Computed properties of YPtAsO (P4/nmm)

YPtAsO was modelled from YIrAsO (P4/nmm) by replacing Ir by Pt.

Our DFT code relaxed the cell in r2SCAN, with our DFT code's soft PAW datasets, plane waves to 500 eV, Gaussian smearing of 0.1 eV. A copy was also relaxed with the hybrid HSE06 (our DFT code), PBEsol (our DFT code) and the machine-learned potential PET-OMAD-S.

Computing times, on virtual CPUs of a shared AMD EPYC server
Method | k-points | One run
r2SCAN (our DFT code) | 10×10×5 | 69 s on 1 CPU
r2SCAN (VASP) | 10×10×5 | not given
PBEsol (our DFT code) | 10×10×5 | 32 s on 1 CPU
r2SCAN (our DFT code, second run) | 10×10×5 | 55 s on 1 CPU
HSE06 (our DFT code) | 8×8×4 | 52 s on 6 CPUs
HSE03 (our DFT code) | 8×8×4 | 50 s on 6 CPUs
PET-OMAD-S | n/a | under 1 s on 1 CPU
One run is the wall time to compute the 8-atom cell from scratch, at fixed geometry with those k-points, plus any analysis of its bands, orbitals and charges, which differs between methods.

A machine-learned potential finds that this structure, once disturbed, distorts and gains at least 77 meV per atom. HSE06 tends to make a metal's bands too wide and its moments too large, so a GGA is often nearer to measurement. The density of states is a broadened average over interpolated bands, and can be 20% or more from the value at the Fermi level itself.

Property | r2SCAN | HSE06 | PBEsol | PET-OMAD-S
Formation energy (eV/atom) | −1.962 | −1.922 | −1.827 | n/a
Volume per atom (Å³) | 16.89 | 16.83 | 16.37 | 16.26
Bulk modulus (GPa) | n/a | n/a | n/a | 99
Density of states at E_F (states/eV per atom) | 0.39 | 0.30 | 0.47 | n/a

It has no band gap in r2SCAN, and the states at the Fermi level are mainly As p and Pt d. It has none in HSE06 or HSE03 either.

At 0 K, PET-OMAD-S finds it unstable, with imaginary vibration in a supercell of 32 atoms (down to 40i cm⁻¹).

The crystal is tetragonal (P4/nmm). Its primitive cell in fractional coordinates:
a, b, c = 4.134, 4.134, 7.906 Å; α, β, γ = 90°, 90°, 90°
O 0 0 0.5
O 0.5 0.5 0.5
As 0.5 0 0.8246
As 0 0.5 0.1754
Y 0.5 0 0.3743
Y 0 0.5 0.6257
Pt 0 0 0
Pt 0.5 0.5 0